Crystal record: YSc2Pt6Pd3 (C2/m)

This crystal was derived from YPt2Pd (P4/mmm) by replacing 66.7% of the Y by Sc in an ordered pattern.

The DFT code relaxed the cell in r2SCAN, with the DFT code's soft PAW datasets, plane waves to 500 eV, Gaussian smearing of 0.1 eV. A copy was also relaxed with the hybrid HSEsol and PBEsol.

Computing times, on virtual CPUs of a shared AMD EPYC server
Method | k-points | One run
r2SCAN | 7×7×5 | 3.1 min on 1 CPU
PBEsol | 7×7×5 | 79 s on 1 CPU
HSEsol | 7×7×5 | 83 s on 12 CPUs
One run is the wall time to compute the 12-atom cell from scratch, at fixed geometry with those k-points, plus any analysis of its bands, orbitals and charges, which differs between methods.

HSEsol tends to make a metal's bands too wide and its moments too large, so a GGA is often nearer to measurement. HSEsol is HSE06's screened hybrid on PBEsol in place of PBE. The density of states is a broadened average over interpolated bands, and can be 20% or more from the value at the Fermi level itself.

Property | r2SCAN | HSEsol | PBEsol
Formation energy (eV/atom) | −1.033 | n/a | −0.976
Volume per atom (Å³) | 16.22 | 15.73 | 15.85
Bulk modulus (GPa) | n/a | n/a | 196
Density of states within 0.4 eV of E_F (states/eV per atom) | 0.66 | 0.52 | 0.69
Shear modulus (GPa) | n/a | n/a | 83
Debye temperature from elasticity (K) | n/a | n/a | 317

It has no band gap in r2SCAN, and the states at the Fermi level are mainly Pt d and Pd d. It has none in HSEsol either.

At 0 K, r2SCAN finds no imaginary vibration at the zone centre. Its r2SCAN energy of mixing from YPt2Pd and ScPt2Pd in the P4/mmm structure is +10 meV/atom.

The crystal is monoclinic (C2/m). Its primitive cell in POSCAR format:
YSc2Pt6Pd3
1.0
4.0032 -4.0032 0
-4.0039 -0.0007 -4.0538
3.9976 3.9976 -4.0469
Sc Y Pd Pt
2 1 3 6
Direct
0.9996 0.9993 0.9972
0.3337 0.6674 0.3361
0.6667 0.3333 0.6667
0.8352 0.6703 0.3287
0.1667 0.3333 0.6667
0.4982 0.9963 0.0046
0.4979 0.5032 0.006
0.8354 0.1635 0.3273
0.1667 0.8333 0.6667
0.0053 0.5032 0.006
0.328 0.1635 0.3273
0.6667 0.8333 0.6667